Crystal record: HgZn3SSe3 (P3m1)

This crystal was built from MgZn3SSe3 (P3m1; itself made from ZnSe by substitution) by replacing Mg by Cd, then replacing Cd by Hg.

Method
We optimised the atoms and lattice with plane-wave HSE06 in our DFT code, keeping the symmetry. For comparison we relaxed it with r2SCAN (our DFT code) and the machine-learned potential MACE-MPA-0.

Computing times, on virtual CPUs of a shared Intel Xeon server
Method | k-points | One run
HSE06 (our DFT code) | 5×5×2 | 2.9 min on 2 CPUs
r2SCAN (our DFT code) | 7×7×2 | 1.7 min on 1 CPU
LAK (VASP) | 7×7×2 | not given
DSH (VASP) | 4×4×1 | not given
MACE-MPA-0 | n/a | under 1 s on 1 CPU
One run is the wall time to compute the 8-atom cell from scratch, at fixed geometry with those k-points, plus any analysis of its bands, orbitals and charges, which differs between methods. One run of DSH (VASP) leaves out the run for its permittivity. Semilocal runs correct the energies, forces and stresses of HSE06 (our DFT code) for a coarse k-mesh, and a single run's time leaves them out.

Spin-orbit coupling is left out of the properties listed below, though the crystal holds Hg. The formation energy's elemental references include the S8 molecule. The HSE06 k-mesh is coarse, which can put its gap about 0.05 eV off.

Structure
data_HgZn3SSe3
_symmetry_space_group_name_H-M 'P3m1'
_symmetry_Int_Tables_number 156
_cell_length_a 4.051
_cell_length_b 4.051
_cell_length_c 13.405
_cell_angle_alpha 90
_cell_angle_beta 90
_cell_angle_gamma 120
loop_
_atom_site_label
_atom_site_fract_x
_atom_site_fract_y
_atom_site_fract_z
Hg1 0.6667 0.3333 0.7587
S1 0.3333 0.6667 0.1915
Zn1 0.3333 0.6667 0.0162
Zn2 0.6667 0.3333 0.2428
Zn3 0.3333 0.6667 0.4877
Se1 0.6667 0.3333 0.4271
Se2 0.3333 0.6667 0.6714
Se3 0.6667 0.3333 0.9546

Stability
At 0 K, HSE06 finds no imaginary vibration at the zone centre.

Properties
Band gap (eV): HSE06 gives 1.15, r2SCAN gives 0.65
Formation energy (eV/atom): HSE06 gives −0.719, r2SCAN gives −0.691, MACE-MPA-0 gives −0.579
Volume per atom (Å³): HSE06 gives 23.81, r2SCAN gives 23.46, MACE-MPA-0 gives 24.44
Bulk modulus (GPa): MACE-MPA-0 gives 53
Harmonic-mean electron mass (m_e): r2SCAN gives 0.098

In HSE06 the gap is direct. WC in the program GPAW disagrees on the band gap, giving 0.12 eV. PBEsol in our DFT code disagrees on the band gap, giving 0.17 eV.